Crystal record: Zr3Au6Fe2Co (C2/m)

Zr3Au6Fe2Co was built from ZrIr2Co (P4/mmm) by replacing 66.7% of the Co by Fe in an ordered pattern, then replacing Ir by Au.

The DFT code relaxed the cell in PBEsol, with the DFT code's soft PAW datasets, plane waves to 420 eV, Gaussian smearing of 0.1 eV. A copy was also relaxed with the hybrid HSE06 and the machine-learned potential PET-OMat-S.

Computing times, on virtual CPUs of a shared AMD EPYC server
Method | k-points | One run
PBEsol | 6×6×4 | 71 s on 1 CPU
r2SCAN | 6×6×4 | 66 s on 1 CPU
HSE06 | 6×6×4 | 81 s on 8 CPUs
PET-OMat-S | n/a | under 1 s on 1 CPU
PBEsol+DMFT (w2dynamics) | 8×8×6 | not given
One run is the wall time to compute the 12-atom cell from scratch, at fixed geometry with those k-points, plus any analysis of its bands, orbitals and charges, which differs between methods. DMFT's k-points and times are for primitive cells, which can have fewer atoms, and one run covers its bands and all the iterations of its loop.

The properties listed below are for a state with no moment on Co or Fe. HSE06 tends to make a metal's bands too wide and its moments too large, so a GGA is often nearer to measurement. The density of states is a broadened average over interpolated bands, and can be 20% or more from the value at the Fermi level itself.

The crystal is monoclinic (C2/m). Its primitive cell in POSCAR format:
Zr3Au6Fe2Co
1.0
3.9153 -0.0769 4.1768
-0.0769 3.9153 4.1768
-3.8337 -3.8337 4.1719
Fe Co Zr Au
2 1 3 6
Direct
0.1665 0.1665 0.6681
0.8335 0.8335 0.3319
0.5 0.5 0
0 0 0
0.3307 0.3307 0.3376
0.6693 0.6693 0.6624
0 0.5 0
0.3323 0.832 0.3324
0.6677 0.168 0.6676
0.5 0 0
0.832 0.3323 0.3324
0.168 0.6677 0.6676

Formation energy (eV/atom): PBEsol gives −0.219, HSE06 gives 0.148, PET-OMat-S gives −0.198
Volume per atom (Å³): PBEsol gives 15.98, HSE06 gives 16.26, PET-OMat-S gives 16.75
Bulk modulus (GPa): PBEsol gives 185, HSE06 gives 173, PET-OMat-S gives 115
Density of states within 0.4 eV of E_F (states/eV per atom): PBEsol gives 0.70, HSE06 gives 0.34

It has no band gap in PBEsol. It has none in HSE06 either. The hybrid HSE12s in a DFT program has no result, as it relaxes the parent to another structure. Dynamical mean-field theory (PBEsol+DMFT in w2dynamics; U = 7.3 eV and J = 0.88 eV on Co d; U = 6.6 eV and J = 0.82 eV on Fe d) describes the paramagnet at 600 K. Such results depend on U and J. The paramagnet is a Fermi liquid. It has a mass enhancement of 1.2 and no large unscreened d moment.

At 0 K, PBEsol finds no imaginary vibration at the zone centre.